Crystal record: Be4CoAl (F-43m)

The starting structure is a calculated one, made by putting other elements into a structure from the Materials Project or the Crystallography Open Database and relaxing it with the learned potential PET-OMat.

Method
We optimised the atoms and lattice with plane-wave HSE06 in VASP, keeping the symmetry. For comparison we relaxed it with r2SCAN (VASP).

Computing times, on virtual CPUs of a shared Intel Xeon server
Method | k-points | One run
HSE06 (VASP) | 4×4×4 | not given
r2SCAN (VASP) | 8×8×8 | not given
mBJ (VASP) | 8×8×8 | not given
LMBJ (VASP) | 8×8×8 | not given
M08-SO (VASP) | 5×5×5 | not given
RPA@r2SCAN (VASP) | n/a | not given
PBEsol+DMFT (w2dynamics) | 10×10×10 | 3.8 min on 8 CPUs
One run is the wall time to compute the 6-atom cell from scratch, at fixed geometry with those k-points, plus any analysis of its bands, orbitals and charges, which differs between methods. Semilocal runs correct the energies, forces and stresses of HSE06 (VASP) for a coarse k-mesh, and a single run's time leaves them out. The RPA's time for a cell covers about twenty starts of its program, on the primitive cell and several k-meshes, which count as one run. DMFT's k-points and times are for primitive cells, which can have fewer atoms, and one run covers its bands and all the iterations of its loop.

The properties listed below are for a state with no moment on Co. Optical values are for the mean permittivity over polarisations, from direct transitions, broadened by 0.1 eV or more, and lack excitons, local fields and phonons. They have a k-mesh of their own (20×20×20), which can leave them a few per cent off. For HSE06 they come from its own bands, often on a coarser mesh. The onset of absorption is not the band gap. In tests on known crystals, it was typically 23% too low in PBEsol and 8% too low in r2SCAN, but 9% too high with the hybrid HSE06. The HSE06 k-mesh is coarse, which can put its gap about 0.05 eV off.

Structure
The crystal is cubic (F-43m). Its primitive cell in extended XYZ format, in Å:
6
Lattice="0 2.9577 2.9577 2.9577 0 2.9577 2.9577 2.9577 0" pbc="T T T"
Be 3.703 2.213 3.703
Be 3.703 3.703 2.213
Be 2.213 2.213 2.213
Be 2.213 3.703 3.703
Al 4.437 4.437 4.437
Co 0 0 0

Stability
At 0 K, PBEsol in the program VASP finds no imaginary vibration at the zone centre. The RPA's numerical error is about 5 meV per atom in a crystal with a clear gap and 15 in one without, or at times three times that, so it doesn't resolve smaller differences. Its formation energies count from magnetic elements whose own energies can be 0.1 to 0.2 eV per atom off. In RPA@r2SCAN (VASP), at the HSE06 geometry, this crystal's formation energy from the elements is −0.329 eV/atom.

Properties
Band gap (eV): HSE06 gives 0.64, r2SCAN gives 0.53
Formation energy (eV/atom): HSE06 gives −0.261, r2SCAN gives −0.337
Volume per atom (Å³): HSE06 gives 8.62, r2SCAN gives 8.72
Onset of strong absorption (10 per μm), in eV: HSE06 gives 1.20, r2SCAN gives 0.95

In HSE06 the gap is indirect; the conduction edge is mainly Co d. M08-SO typically makes a semiconductor's gap 1.7 eV too wide. The hybrid M08-SO in the program VASP disagrees on the band gap, giving 2.25 eV. LMBJ in the program VASP disagrees on the band gap, giving 0.29 eV. The Bethe-Salpeter method HSE06+BSE in the program VASP has no result, as it failed a test of convergence. Dynamical mean-field theory (PBEsol+DMFT in w2dynamics; U = 7.3 eV and J = 0.88 eV on Co d) describes the paramagnet at 600 K. Such results depend on U and J, and a gap is typically 0.6 eV off. The paramagnet is an insulator, whose states are 52% Co d just below the gap and 51% just above. It has a gap of about 0.5 eV and no large unscreened d moment.